Crystal record: TmCu5Co4Sn4 (I4/mcm)

The starting structure is that of EuCu9Sn4 (I4/mcm), with Eu replaced by Tm, and the Cu on one of its sites replaced by Co.

VASP relaxed the atoms and the lattice in PBE, with PBE PAW potentials (Co, Cu, Sn_d, Tm_3), a 520 eV cutoff, Gaussian smearing of 0.1 eV and 4×4×4 k-points along the computed cell's own vectors. The spins are collinear and spin–orbit coupling is left out, so no moment has an orbital part. An atom's moment is the part within a sphere round it, so the atoms' moments needn't add up to the cell's. In a test, such moments on V to Ni lay typically 0.2 to 0.4 μB from measured ordered moments. In a test, a search of spin orders like the one below ended with antiparallel spins for three in four known antiferromagnets, and with parallel ones for seven in eight ferromagnets.

Computing times, on virtual CPUs of a shared server
Method | k-points | Work | Runs | Total CPU time
PBE (VASP) | 4×4×4 | 1 cell of 28 atoms, relaxed | 4 | 8.5 h
A total includes any relaxation, mostly from another method's geometry, and further runs for band edges, spin states, other properties or references, whose cells and meshes can differ.

The 4f electrons of Tm are frozen in the core, as in Tm³⁺, so no computed moment includes theirs. By Hund's rules the free ion has 7 μB, from spin and orbit together, and a crystal's field can lower that. The PBE formation energy is against the pure elements, each relaxed by the same method, and has no fitted corrections. In a test on known compounds, such values lay typically 0.05 eV per atom from measured enthalpies, and over 0.18 in one case of ten. It doesn't show whether the crystal is stable against other compounds.

The crystal is tetragonal (I4/mcm). Its 28-atom cell in extended XYZ format, in Å:
28
Lattice="-4.2063 4.2063 6.2496 4.2063 -4.2063 6.2496 4.2063 4.2063 -6.2496" pbc="T T T"
Co 3.316 0.891 4.054
Co 5.097 0.891 2.196
Co 0.891 3.316 2.196
Co 5.097 -0.891 4.054
Co -0.891 3.316 4.054
Co 0.891 5.097 4.054
Co 3.316 -0.891 2.196
Co -0.891 5.097 2.196
Cu 6.698 0.502 0
Cu -2.492 3.704 6.25
Cu 3.704 2.492 6.25
Cu 2.492 3.704 0
Cu 4.709 2.492 0
Cu 4.206 0 0
Cu 0.502 1.714 0
Cu -0.502 1.714 6.25
Cu 1.714 0.502 6.25
Cu 0 4.206 0
Sn 1.559 2.647 4.565
Sn 1.559 2.647 7.934
Sn 2.647 -1.559 4.565
Sn 1.559 5.766 -1.684
Sn 2.647 -1.559 7.934
Sn 1.559 5.766 1.684
Sn 2.647 1.559 1.684
Sn 2.647 1.559 -1.684
Tm 0 0 9.374
Tm 0 0 3.125

Spin moments in μB, without the 4f electrons of Tm, in the same order of atoms:
PBE: 0.73 0.73 0.73 0.73 0.73 0.73 0.73 0.73 0.01 0.01 0.01 0.01 0.01 0.02 0.01 0.01 0.01 0.02 −0.02 −0.02 −0.02 −0.02 −0.02 −0.02 −0.02 −0.02 −0.02 −0.02

Net spin moment of the 28-atom cell, without the 4f electrons of Tm: PBE gives 5.66 μB
Formation energy: PBE gives −0.061 eV/atom
Volume: PBE gives 15.80 Å³ per atom

In PBE the state given has parallel spins, and no gap or one of under 0.1 eV. Its spins started with sizes of 2.5 μB on Co. The crystal was first relaxed from a start with parallel spins, and two other patterns of signs were then tried at that geometry. The first state is the one given. The nearest other had antiparallel spins that cancel, and lay 3 meV per atom of Co above it. So small a difference leaves the true order open. The relaxation kept the symmetry of the atoms and their starting spins. Any distortions of under 0.02 Å were then averaged out.